Relaxed structures: RbAlSbH

One point defect at a time was put into RbAlSbH: H vacancy; Rb vacancy; Sb vacancy. The perfect cell has 32 atoms. Its lattice was held, and the atoms relaxed.

RbAlSbH (R3m), relaxed in PBEsol:
{"group": "R3m", "cell": {"a": 4.372, "c": 19.463}, "sites": [["Al", "3a", 0, 0, 0.4822], ["H", "3a", 0, 0, 0.3964], ["Rb", "3a", 0, 0, 0.0002], ["Sb", "3a", 0, 0, 0.1958]]}

RbAlSbH (R3m), relaxed in r2SCAN+D3(BJ)-ATM:
{"group": "R3m", "cell": {"a": 4.378, "c": 19.627}, "sites": [["Al", "3a", 0, 0, 0.4821], ["H", "3a", 0, 0, 0.3979], ["Rb", "3a", 0, 0, 0.9997], ["Sb", "3a", 0, 0, 0.1948]]}

A neutral H vacancy in RbAlSbH (R3m), 32-atom cell, spin-polarized, relaxed in r2SCAN:
{"group": "R3m", "cell": {"a": 8.795, "c": 39.582}, "sites": [["Al", "3a", 0, 0, 0.2404], ["Al", "3a", 0, 0, 0.741], ["Al", "9b", 0.0001, 0.5001, 0.7412], ["Al", "9b", 0.1668, 0.3335, 0.5745], ["H", "3a", 0, 0, 0.6992], ["H", "9b", 0.0008, 0.5004, 0.6994], ["H", "9b", 0.1669, 0.3337, 0.5327], ["Rb", "3a", 0, 0, 0.0001], ["Rb", "3a", 0, 0, 0.5], ["Rb", "9b", 0.0006, 0.5003, 0.9996], ["Rb", "9b", 0.0021, 0.5011, 0.4997], ["Sb", "3a", 0, 0, 0.0975], ["Sb", "3a", 0, 0, 0.5972], ["Sb", "9b", 0.0001, 0.5001, 0.5972], ["Sb", "9b", 0.1667, 0.3334, 0.4305]]}

A neutral H vacancy in RbAlSbH (R3m), 32-atom cell, spin-polarized, relaxed in PBEsol:
{"group": "R3m", "cell": {"a": 8.744, "c": 38.926}, "sites": [["Al", "3a", 0, 0, 0.26], ["Al", "3a", 0, 0, 0.759], ["Al", "9b", 0.0002, 0.5001, 0.2587], ["Al", "9b", 0.1667, 0.3334, 0.0922], ["H", "3a", 0, 0, 0.8019], ["H", "9b", 0.0004, 0.5002, 0.3017], ["H", "9b", 0.167, 0.334, 0.1351], ["Rb", "3a", 0, 0, 0.4996], ["Rb", "3a", 0, 0, 0.9997], ["Rb", "9b", 0.167, 0.334, 0.8334], ["Rb", "9b", 0.1677, 0.3354, 0.3333], ["Sb", "3a", 0, 0, 0.4018], ["Sb", "3a", 0, 0, 0.902], ["Sb", "9b", 0.0001, 0.5, 0.4021], ["Sb", "9b", 0.0003, 0.5002, 0.9022]]}

A neutral H vacancy in RbAlSbH (R3m), 32-atom cell, spin-polarized, relaxed in r2SCAN+D3(BJ)-ATM:
{"group": "R3m", "cell": {"a": 8.755, "c": 39.255}, "sites": [["Al", "3a", 0, 0, 0.2597], ["Al", "3a", 0, 0, 0.759], ["Al", "9b", 0.0001, 0.5001, 0.2588], ["Al", "9b", 0.1667, 0.3335, 0.0921], ["H", "3a", 0, 0, 0.8011], ["H", "9b", 0.0002, 0.5001, 0.3009], ["H", "9b", 0.1671, 0.3342, 0.1343], ["Rb", "3a", 0, 0, 0.4999], ["Rb", "3a", 0, 0, 0], ["Rb", "9b", 0.167, 0.334, 0.8336], ["Rb", "9b", 0.1676, 0.3352, 0.3335], ["Sb", "3a", 0, 0, 0.4022], ["Sb", "3a", 0, 0, 0.9025], ["Sb", "9b", 0.0001, 0.5, 0.9026], ["Sb", "9b", 0.0001, 0.5, 0.4026]]}

A neutral Rb vacancy in RbAlSbH (R3m), 32-atom cell, relaxed in r2SCAN:
{"group": "R3m", "cell": {"a": 8.795, "c": 39.582}, "sites": [["Al", "3a", 0, 0, 0.2393], ["Al", "3a", 0, 0, 0.7418], ["Al", "9b", 0.0011, 0.5006, 0.7401], ["Al", "9b", 0.1677, 0.3353, 0.5738], ["H", "3a", 0, 0, 0.1975], ["H", "3a", 0, 0, 0.7002], ["H", "9b", 0.1669, 0.3338, 0.5321], ["H", "9b", 0.1726, 0.3451, 0.0325], ["Rb", "3a", 0, 0, 0.5003], ["Rb", "9b", 0.1668, 0.3336, 0.8333], ["Rb", "9b", 0.1678, 0.3355, 0.3336], ["Sb", "3a", 0, 0, 0.0977], ["Sb", "3a", 0, 0, 0.597], ["Sb", "9b", 0.0011, 0.5005, 0.0984], ["Sb", "9b", 0.1671, 0.3342, 0.931]]}

A neutral Rb vacancy in RbAlSbH (R3m), 32-atom cell, relaxed in PBEsol:
{"group": "R3m", "cell": {"a": 8.744, "c": 38.926}, "sites": [["Al", "3a", 0, 0, 0.2582], ["Al", "3a", 0, 0, 0.7608], ["Al", "9b", 0.0022, 0.5011, 0.7594], ["Al", "9b", 0.1675, 0.3349, 0.5933], ["H", "3a", 0, 0, 0.3009], ["H", "3a", 0, 0, 0.8037], ["H", "9b", 0.0005, 0.5002, 0.8022], ["H", "9b", 0.0108, 0.5054, 0.3021], ["Rb", "3a", 0, 0, 0.4993], ["Rb", "9b", 0, 0.5, 0.4997], ["Rb", "9b", 0.0024, 0.5012, 0.9993], ["Sb", "3a", 0, 0, 0.4023], ["Sb", "3a", 0, 0, 0.9014], ["Sb", "9b", 0.0013, 0.5006, 0.4015], ["Sb", "9b", 0.1674, 0.3349, 0.2343]]}

A neutral Rb vacancy in RbAlSbH (R3m), 32-atom cell, relaxed in r2SCAN+D3(BJ)-ATM:
{"group": "R3m", "cell": {"a": 8.755, "c": 39.255}, "sites": [["Al", "3a", 0, 0, 0.2583], ["Al", "3a", 0, 0, 0.7605], ["Al", "9b", 0.0021, 0.501, 0.7594], ["Al", "9b", 0.1675, 0.3349, 0.5934], ["H", "3a", 0, 0, 0.3002], ["H", "3a", 0, 0, 0.8026], ["H", "9b", 0.0006, 0.5003, 0.8015], ["H", "9b", 0.0103, 0.5051, 0.3014], ["Rb", "3a", 0, 0, 0.4996], ["Rb", "9b", 0.0003, 0.5001, 0.4999], ["Rb", "9b", 0.0024, 0.5012, 0.9996], ["Sb", "3a", 0, 0, 0.4028], ["Sb", "3a", 0, 0, 0.9021], ["Sb", "9b", 0.0005, 0.5002, 0.4019], ["Sb", "9b", 0.1674, 0.3347, 0.2348]]}

A neutral Sb vacancy in RbAlSbH (R3m), 32-atom cell, spin-polarized, relaxed in r2SCAN:
{"group": "R3m", "cell": {"a": 8.795, "c": 39.582}, "sites": [["Al", "3a", 0, 0, 0.2421], ["Al", "3a", 0, 0, 0.7397], ["Al", "9b", 0, 0.5, 0.7404], ["Al", "9b", 0.0138, 0.5069, 0.2432], ["H", "3a", 0, 0, 0.2002], ["H", "3a", 0, 0, 0.6974], ["H", "9b", 0.0168, 0.5084, 0.201], ["H", "9b", 0.1673, 0.3345, 0.0318], ["Rb", "3a", 0, 0, 0.4983], ["Rb", "3a", 0, 0, 0.9997], ["Rb", "9b", 0.0018, 0.5009, 0.5006], ["Rb", "9b", 0.1674, 0.3349, 0.3311], ["Sb", "3a", 0, 0, 0.0968], ["Sb", "9b", 0.001, 0.5005, 0.5977], ["Sb", "9b", 0.1673, 0.3347, 0.4296]]}

A neutral Sb vacancy in RbAlSbH (R3m), 32-atom cell, spin-polarized, relaxed in PBEsol:
{"group": "R3m", "cell": {"a": 8.744, "c": 38.926}, "sites": [["Al", "3a", 0, 0, 0.2605], ["Al", "3a", 0, 0, 0.7577], ["Al", "9b", 0.1667, 0.3334, 0.5929], ["Al", "9b", 0.1755, 0.351, 0.09], ["H", "3a", 0, 0, 0.3038], ["H", "3a", 0, 0, 0.8007], ["H", "9b", 0.0014, 0.5007, 0.3025], ["H", "9b", 0.1759, 0.3518, 0.1333], ["Rb", "3a", 0, 0, 0.502], ["Rb", "3a", 0, 0, 0.9998], ["Rb", "9b", 0.0005, 0.5002, 0.0019], ["Rb", "9b", 0.1677, 0.3354, 0.8322], ["Sb", "3a", 0, 0, 0.9024], ["Sb", "9b", 0.0018, 0.5009, 0.9031], ["Sb", "9b", 0.1677, 0.3354, 0.7351]]}

A neutral Sb vacancy in RbAlSbH (R3m), 32-atom cell, spin-polarized, relaxed in r2SCAN+D3(BJ)-ATM:
{"group": "R3m", "cell": {"a": 8.755, "c": 39.255}, "sites": [["Al", "3a", 0, 0, 0.2603], ["Al", "3a", 0, 0, 0.7579], ["Al", "9b", 0, 0.5, 0.2597], ["Al", "9b", 0.1747, 0.3494, 0.0901], ["H", "3a", 0, 0, 0.3029], ["H", "3a", 0, 0, 0.8001], ["H", "9b", 0.0014, 0.5007, 0.3018], ["H", "9b", 0.1759, 0.3518, 0.1325], ["Rb", "3a", 0, 0, 0.0001], ["Rb", "3a", 0, 0, 0.5018], ["Rb", "9b", 0.0023, 0.5012, 0.0022], ["Rb", "9b", 0.1677, 0.3354, 0.8326], ["Sb", "3a", 0, 0, 0.903], ["Sb", "9b", 0.0014, 0.5007, 0.9036], ["Sb", "9b", 0.1673, 0.3346, 0.7355]]}
